Relaxed structures: Ag2Zn

In Ag2Zn, one Zn atom in 9 was replaced by Li, In or Au. All runs used one cell of 27 atoms, in which the atoms and the lattice relaxed.

Ag2Zn (I4/mmm), relaxed in PBE (VASP):
{"group": "I4/mmm", "cell": {"a": 2.97, "c": 11.387}, "sites": [["Ag", "4e", 0, 0, 0.3407], ["Zn", "2a", 0, 0, 0]]}

Li substituting for Zn in Ag2Zn (I4/mmm), 1 in 9, relaxed in PBE (VASP):
{"group": "I4/mmm", "cell": {"a": 8.843, "c": 11.538}, "sites": [["Ag", "4e", 0, 0, 0.3379], ["Ag", "16m", 0.1664, 0.1664, 0.1583], ["Ag", "16n", 0, 0.3329, 0.3401], ["Li", "2a", 0, 0, 0], ["Zn", "8h", 0.1667, 0.1667, 0.5], ["Zn", "8i", 0, 0.3326, 0]]}

In substituting for Zn in Ag2Zn (I4/mmm), 1 in 9, relaxed in PBE (VASP):
{"group": "I4/mmm", "cell": {"a": 8.922, "c": 11.584}, "sites": [["Ag", "4e", 0, 0, 0.3412], ["Ag", "16m", 0.17, 0.17, 0.1627], ["Ag", "16n", 0, 0.3333, 0.3409], ["In", "2a", 0, 0, 0], ["Zn", "8h", 0.1666, 0.1666, 0.5], ["Zn", "8i", 0, 0.3383, 0]]}

Au substituting for Zn in Ag2Zn (I4/mmm), 1 in 9, relaxed in PBE (VASP):
{"group": "I4/mmm", "cell": {"a": 8.778, "c": 11.845}, "sites": [["Ag", "4e", 0, 0, 0.346], ["Ag", "16m", 0.1677, 0.1677, 0.1664], ["Ag", "16n", 0, 0.3357, 0.3434], ["Au", "2a", 0, 0, 0], ["Zn", "8h", 0.1704, 0.1704, 0.5], ["Zn", "8i", 0, 0.3239, 0]]}
